Relaxed structures: Al6PAs5

In Al6PAs5, one Al atom in 12 (site 5 of 6) was replaced by Mg or Zn. All runs used one cell of 24 atoms, in which the atoms and the lattice relaxed.

Al6PAs5 (Pm), relaxed in LDA (CP2K):
{"group": "Pm", "cell": {"a": 6.858, "b": 3.959, "c": 9.688, "beta": 90.01}, "sites": [["Al", "1a", 0.3398, 0, 0.6647], ["Al", "1a", 0.6667, 0, 0.3399], ["Al", "1a", 0.999, 0, 0.998], ["Al", "1b", 0.1667, 0.5, 0.3329], ["Al", "1b", 0.5009, 0.5, 0.0019], ["Al", "1b", 0.8269, 0.5, 0.6624], ["As", "1a", 0.3347, 0, 0.9166], ["As", "1a", 0.9983, 0, 0.2496], ["As", "1b", 0.1664, 0.5, 0.5835], ["As", "1b", 0.5018, 0.5, 0.2532], ["As", "1b", 0.8319, 0.5, 0.9136], ["P", "1a", 0.6669, 0, 0.5839]]}

Mg substituting for Al (site 5 of 6) in Al6PAs5 (Pm), 1 in 12, relaxed in r2SCAN (VASP):
24
Lattice="6.9044 -4.0222 -0.0247 -6.9044 -4.0222 0.0247 0.0348 4.0222 -9.8363" pbc="T T T"
Al -3.403 2.011 -9.82
As -1.085 2.011 -9.076
As -1.108 -2.011 -8.973
As -4.55 -0.001 -8.986
As 2.354 0.001 -9.011
Al -1.206 -2.011 -6.489
Mg 5.678 -2.011 -6.542
Al -4.527 -0.01 -6.511
Al 2.378 0.01 -6.536
As 1.175 -2.011 -5.753
P -2.31 -3.942 -5.682
As -5.659 -2.011 -5.708
P -2.31 -0.08 -5.682
Al -2.317 -4 -3.335
Al -5.748 -2.011 -3.29
Al 1.159 -2.011 -3.3
Al -2.317 -0.022 -3.335
As 0.006 -4.03 -2.479
As 3.479 -2.011 -2.492
As 0.006 0.008 -2.479
As -3.444 -2.011 -2.425
Al -3.44 -6.033 -0.001
Al -0.006 -4.024 -0.014
Al -0.006 0.002 -0.014

Mg substituting for Al (site 5 of 6) in Al6PAs5 (Pm), 1 in 12, relaxed in PBEsol (GPAW):
24
Lattice="6.9084 -4.0291 -0.0279 -6.9084 -4.0291 0.0279 0.0394 4.0291 -9.8477" pbc="T T T"
Al -3.397 2.015 -9.826
As -1.074 2.015 -9.079
As -1.102 -2.015 -8.98
As -4.546 -0.001 -8.992
As 2.362 0.001 -9.02
Al -1.205 -2.015 -6.494
Mg 5.672 -2.015 -6.548
Al -4.525 -0.012 -6.514
Al 2.384 0.012 -6.542
As 1.179 -2.015 -5.764
P -2.306 -3.949 -5.688
As -5.67 -2.015 -5.723
P -2.306 -0.08 -5.688
Al -2.32 -4.005 -3.338
Al -5.75 -2.015 -3.299
Al 1.16 -2.015 -3.306
Al -2.32 -0.024 -3.338
As 0.007 -4.038 -2.484
As 3.484 -2.015 -2.497
As 0.007 0.009 -2.484
As -3.446 -2.015 -2.423
Al -3.442 -6.044 0
Al -0.004 -4.034 -0.017
Al -0.004 0.004 -0.017

Mg substituting for Al (site 5 of 6) in Al6PAs5 (Pm), 1 in 12, relaxed in LDA (CP2K):
24
Lattice="6.8538 -3.9889 -0.0271 -6.8538 -3.9889 0.0271 0.0383 3.9889 -9.762" pbc="T T T"
Al -3.373 1.994 -9.742
As -1.07 1.994 -9.011
As -1.099 -1.994 -8.906
As -4.514 -0.001 -8.917
As 2.34 0.001 -8.944
Mg 5.647 -1.994 -6.5
Al -4.492 -0.008 -6.462
Al 2.362 0.008 -6.489
Al -1.193 -1.994 -6.442
As -5.614 -1.994 -5.664
As 1.166 -1.994 -5.71
P -2.294 -3.906 -5.636
P -2.294 -0.083 -5.636
Al -2.3 -3.966 -3.305
Al -5.702 -1.994 -3.264
Al 1.151 -1.994 -3.274
Al -2.3 -0.023 -3.305
As 0.006 -3.998 -2.461
As 3.453 -1.994 -2.475
As 0.006 0.009 -2.461
As -3.421 -1.994 -2.401
Al -0.003 -3.995 -0.016
Al 6.85 -3.983 -0.043
Al 3.438 -1.994 -0.028

Zn substituting for Al (site 5 of 6) in Al6PAs5 (Pm), 1 in 12, relaxed in r2SCAN (VASP):
24
Lattice="6.8855 -3.9916 -0.0221 -6.8855 -3.9916 0.0221 0.0312 3.9916 -9.7882" pbc="T T T"
Al 0.017 0.012 -9.778
Al 0.017 3.98 -9.778
As 2.341 0.001 -8.969
As -1.114 -1.996 -8.93
As -4.545 -0.001 -8.946
As -1.104 1.996 -8.919
Al -1.197 -1.996 -6.463
Zn 5.663 -1.996 -6.487
Al -4.511 -0.013 -6.48
Al 2.374 0.013 -6.502
P -2.266 -3.983 -5.7
As -5.723 -1.996 -5.704
As 1.169 -1.996 -5.724
P -2.266 -0.008 -5.7
Al -2.299 -3.982 -3.345
Al -5.739 -1.996 -3.272
Al 1.156 -1.996 -3.281
Al -2.299 -0.009 -3.345
As -0.003 -3.992 -2.45
As 3.469 -1.996 -2.487
As -0.003 0.001 -2.45
As -3.426 -1.996 -2.445
Al -3.42 -1.996 0.007
Al 3.455 -1.996 -0.033

Zn substituting for Al (site 5 of 6) in Al6PAs5 (Pm), 1 in 12, relaxed in PBEsol (GPAW):
24
Lattice="6.8911 -3.9929 -0.0328 -6.8911 -3.9929 0.0328 0.0465 3.9929 -9.7945" pbc="T T T"
Al 0.028 0.013 -9.784
Al 6.919 -0.013 -9.817
As 2.358 -0.001 -8.976
As -1.102 -1.996 -8.929
As -4.533 0.001 -8.943
As -1.087 1.996 -8.9
Al -1.196 -1.996 -6.46
Zn 5.672 -1.996 -6.494
Al -4.503 -0.018 -6.471
Al 2.388 0.018 -6.504
P -2.251 -3.997 -5.707
As -5.738 -1.996 -5.71
As 1.178 -1.996 -5.734
P -2.251 0.004 -5.707
Al -2.295 -3.984 -3.35
Al -2.295 -0.009 -3.35
Al -5.737 -1.996 -3.272
Al 1.163 -1.996 -3.287
As 0.003 -3.995 -2.451
As 3.48 -1.996 -2.495
As 0.003 0.002 -2.451
As -3.42 -1.996 -2.443
Al -3.418 -1.996 0.013
Al 3.456 -1.996 -0.039

Zn substituting for Al (site 5 of 6) in Al6PAs5 (Pm), 1 in 12, relaxed in LDA (CP2K):
24
Lattice="6.8205 -3.9592 -0.0246 -6.8205 -3.9592 0.0246 0.0347 3.9592 -9.7096" pbc="T T T"
Al 0.017 0.013 -9.7
Al 0.017 3.946 -9.7
As -1.099 -1.98 -8.855
As -4.497 0.001 -8.872
As 2.324 -0.001 -8.897
As -1.086 1.98 -8.828
Al -1.187 -1.98 -6.41
Zn 5.608 -1.98 -6.433
Al -4.469 -0.015 -6.425
Al 2.352 0.015 -6.449
P -2.236 -3.961 -5.658
As -5.681 -1.98 -5.663
As 1.16 -1.98 -5.679
P -2.236 0.001 -5.658
Al -2.276 -3.95 -3.321
Al 1.146 -1.98 -3.255
Al -2.276 -0.009 -3.321
Al -5.683 -1.98 -3.249
As 3.44 -1.98 -2.468
As 0 -3.961 -2.429
As -3.389 -1.98 -2.425
As 0 0.002 -2.429
Al -3.382 -1.98 0.007
Al 3.421 -1.98 -0.034
